Crystal record: NbMo2CrN4 (P-3m1)

NbMo2CrN4 was derived from WMo2CrN4 (P-3m1; itself made from MoN by substitution) by replacing W by Nb.

VASP relaxed the cell in LDA, with PBE PAW potentials (N, Cr_pv, Nb_sv, Mo_sv), a 520 eV cutoff, Gaussian smearing of 0.1 eV. A copy was also relaxed with the machine-learned potential MACE-MPA-0 and LAK (VASP).

Computing times, on virtual CPUs of a shared server
Method | k-points | One run
LDA (VASP) | 14×14×3 | 1.9 min on 1 CPU
LAK (VASP) | 14×14×3 | 2.9 min on 4 CPUs
MACE-MPA-0 | n/a | under 1 s on 1 CPU
One run is the wall time to compute the 8-atom cell from scratch, at fixed geometry with those k-points, plus any analysis of its bands, orbitals and charges, which differs between methods.

The properties listed below are for a state with no moment on Cr. The density of states is a broadened average over interpolated bands, and can be 20% or more from the value at the Fermi level itself.

Trigonal, P-3m1 (No. 164), with a = 2.816 Å, c = 10.973 Å
N 2d (2/3, 1/3, 0.3610), 2d (2/3, 1/3, 0.1141)
Cr 1a (0, 0, 0)
Mo 2c (0, 0, 0.2379)
Nb 1b (0, 0, 1/2)

Formation energy (eV/atom): LDA gives −1.011, MACE-MPA-0 gives −0.563
Volume per atom (Å³): LDA gives 9.42, MACE-MPA-0 gives 9.88, LAK gives 10.14
Bulk modulus (GPa): MACE-MPA-0 gives 385
Density of states at E_F (states/eV per atom): LDA gives 0.43, LAK gives 0.44

It has no band gap in LDA, and the states at the Fermi level are mainly Cr d and Mo d.

At 0 K, MACE-MPA-0 finds no imaginary vibration in a supercell of 32 atoms.